Crystal record: La2Ir3NiAs2P2 (P-4m2)

This crystal was modelled from La2Ir3NiP4 (P-4m2) by making a 1 + 1 superlattice of P and As (110) planes.

r2SCAN: meta-GGA DFT (VASP), gave the structure
PBEsol: plane-wave DFT (VASP), relaxed for itself
MACE-MPA-0: machine-learned potential, relaxed for itself

Computing times, on virtual CPUs of a shared Intel Xeon server
Method | k-points | One run
r2SCAN (VASP) | 8×8×4 | not given
PBEsol (VASP) | 8×8×4 | not given
MS-PBEl (VASP) | 8×8×4 | not given
MACE-MPA-0 | n/a | under 1 s on 1 CPU
PBEsol+DMFT (w2dynamics) | 8×8×4 | 7.1 min on 8 CPUs
One run is the wall time to compute the 10-atom cell from scratch, at fixed geometry with those k-points, plus any analysis of its bands, orbitals and charges, which differs between methods. DMFT's k-points and times are for primitive cells, which can have fewer atoms, and one run covers its bands and all the iterations of its loop.

A machine-learned potential finds that this structure, once disturbed, distorts and gains at least 6 meV per atom. The properties listed below are for a state with no moment on Ni. The formation energy's elemental references include orthorhombic P. The density of states is a broadened average over interpolated bands, and can be 20% or more from the value at the Fermi level itself.

The crystal is tetragonal (P-4m2). Its primitive cell in fractional coordinates:
a, b, c = 4.284, 4.284, 9.613 Å; α, β, γ = 90°, 90°, 90°
As 0.5 0.5 0.5
As 0 0 0.5
P 0.5 0 0.8755
P 0 0.5 0.1245
Ni 0 0 0
La 0.5 0 0.245
La 0 0.5 0.755
Ir 0.5 0.5 0
Ir 0.5 0 0.6293
Ir 0 0.5 0.3707

Method | Formation energy (eV/atom) | Volume per atom (Å³) | Density of states within 0.4 eV of E_F (states/eV per atom)
r2SCAN | −0.971 | 17.64 | 0.58
PBEsol | −0.912 | 17.25 | 0.60
MACE-MPA-0 | −0.872 | 17.88 | n/a

It has no band gap in r2SCAN, and the states at the Fermi level are mainly Ir d and Ni d. r2SCAN in the program GPAW has no result, as it didn't converge within the allowed steps. Dynamical mean-field theory (PBEsol+DMFT in w2dynamics; U = 8.5 eV and J = 0.93 eV on Ni d; a static U of 2 eV on As p and 2 eV on P p; no 4f states) describes the paramagnet at 600 K. Such results depend on U and J, and some true Mott insulators stay metals. The paramagnet is a Fermi liquid. It has a mass enhancement of 1.1 and no large unscreened d moment.

At 0 K, MACE-MPA-0 finds it unstable, with imaginary vibration at the zone centre (down to 28i cm⁻¹).